Relaxed structures: CaH2

The crystal structure of CaH2 was changed from P63/mmc to Cmcm, fluorite or rutile. The composition was held, and the atoms and the lattice relaxed within each structure's symmetry.

CaH2 (P63/mmc), started as P63/mmc, unstable to distortion according to a learned potential, relaxed in HSE06 (VASP):
{"group": "P6_3/mmc", "cell": {"a": 3.808, "c": 5.349}, "sites": [["Ca", "2d", "1/3", "2/3", 0.75], ["H", "2a", 0, 0, 0], ["H", "2c", "1/3", "2/3", 0.25]]}

CaH2 (P63/mmc), started as P63/mmc, unstable to distortion according to a learned potential, relaxed in LDA (GPAW):
{"group": "P6_3/mmc", "cell": {"a": 3.743, "c": 5.086}, "sites": [["Ca", "2d", "1/3", "2/3", 0.75], ["H", "2a", 0, 0, 0], ["H", "2c", "1/3", "2/3", 0.25]]}

CaH2 (P63/mmc), started as P63/mmc, unstable to distortion according to a learned potential, relaxed in r2SCAN+D3(BJ) (VASP):
{"group": "P6_3/mmc", "cell": {"a": 3.787, "c": 5.265}, "sites": [["Ca", "2d", "1/3", "2/3", 0.75], ["H", "2a", 0, 0, 0], ["H", "2c", "1/3", "2/3", 0.25]]}

CaH2 (P63/mmc), started as P63/mmc, unstable to distortion according to a learned potential, relaxed in OFR2 (VASP):
{"group": "P6_3/mmc", "cell": {"a": 3.771, "c": 5.241}, "sites": [["Ca", "2d", "1/3", "2/3", 0.75], ["H", "2a", 0, 0, 0], ["H", "2c", "1/3", "2/3", 0.25]]}

CaH2 (Fm-3m), relaxed in r2SCAN+D3(BJ) (VASP):
{"group": "Fm-3m", "cell": {"a": 5.391}, "sites": [["Ca", "4a", 0, 0, 0], ["H", "8c", 0.25, 0.25, 0.25]]}

CaH2 (Fm-3m), relaxed in OFR2 (VASP):
{"group": "Fm-3m", "cell": {"a": 5.362}, "sites": [["Ca", "4a", 0, 0, 0], ["H", "8c", 0.25, 0.25, 0.25]]}

CaH2 (P42/mnm), unstable to distortion according to a learned potential, relaxed in HSE06 (VASP):
{"group": "P4_2/mnm", "cell": {"a": 5.093, "c": 3.65}, "sites": [["Ca", "2a", 0, 0, 0], ["H", "4f", 0.1883, 0.8117, 0.5]]}

CaH2 (P42/mnm), unstable to distortion according to a learned potential, relaxed in r2SCAN+D3(BJ) (VASP):
{"group": "P4_2/mnm", "cell": {"a": 5.046, "c": 3.646}, "sites": [["Ca", "2a", 0, 0, 0], ["H", "4f", 0.1879, 0.8121, 0.5]]}

CaH2 (P42/mnm), unstable to distortion according to a learned potential, relaxed in OFR2 (VASP):
{"group": "P4_2/mnm", "cell": {"a": 5.018, "c": 3.624}, "sites": [["Ca", "2a", 0, 0, 0], ["H", "4f", 0.1877, 0.8123, 0.5]]}
